Relaxed structures: GeSi9

In GeSi9, every Ge atom was replaced by C or Sn. Each began in the structure of GeSi9, and the atoms and the lattice relaxed within its symmetry.

GeSi9 (R3m), relaxed in WC (SIESTA):
{"group": "R3m", "cell": {"a": 3.875, "c": 47.449}, "sites": [["Ge", "3a", 0, 0, 0.7], ["Si", "3a", 0, 0, 0.1006], ["Si", "3a", 0, 0, 0.1504], ["Si", "3a", 0, 0, 0.2994], ["Si", "3a", 0, 0, 0.3491], ["Si", "3a", 0, 0, 0.5002], ["Si", "3a", 0, 0, 0.55], ["Si", "3a", 0, 0, 0.7509], ["Si", "3a", 0, 0, 0.8998], ["Si", "3a", 0, 0, 0.9496]]}

CSi9 (R3m), relaxed in WC (SIESTA):
{"group": "R3m", "cell": {"a": 3.719, "c": 45.938}, "sites": [["C", "3a", 0, 0, 0.7011], ["Si", "3a", 0, 0, 0.0954], ["Si", "3a", 0, 0, 0.1466], ["Si", "3a", 0, 0, 0.3048], ["Si", "3a", 0, 0, 0.3559], ["Si", "3a", 0, 0, 0.4986], ["Si", "3a", 0, 0, 0.5498], ["Si", "3a", 0, 0, 0.743], ["Si", "3a", 0, 0, 0.9017], ["Si", "3a", 0, 0, 0.953]]}

SnSi9 (R3m), relaxed in WC (SIESTA):
{"group": "R3m", "cell": {"a": 3.93, "c": 48.373}, "sites": [["Si", "3a", 0, 0, 0.0522], ["Si", "3a", 0, 0, 0.1011], ["Si", "3a", 0, 0, 0.2456], ["Si", "3a", 0, 0, 0.4501], ["Si", "3a", 0, 0, 0.499], ["Si", "3a", 0, 0, 0.6548], ["Si", "3a", 0, 0, 0.7033], ["Si", "3a", 0, 0, 0.8479], ["Si", "3a", 0, 0, 0.8968], ["Sn", "3a", 0, 0, 0.2993]]}

SnSi9 (R3m), held on the lattice of GeSi9, relaxed in WC (SIESTA):
{"group": "R3m", "cell": {"a": 3.877, "c": 47.38}, "sites": [["Si", "3a", 0, 0, 0.0523], ["Si", "3a", 0, 0, 0.1014], ["Si", "3a", 0, 0, 0.2453], ["Si", "3a", 0, 0, 0.45], ["Si", "3a", 0, 0, 0.4991], ["Si", "3a", 0, 0, 0.6549], ["Si", "3a", 0, 0, 0.7036], ["Si", "3a", 0, 0, 0.8477], ["Si", "3a", 0, 0, 0.8968], ["Sn", "3a", 0, 0, 0.2991]]}
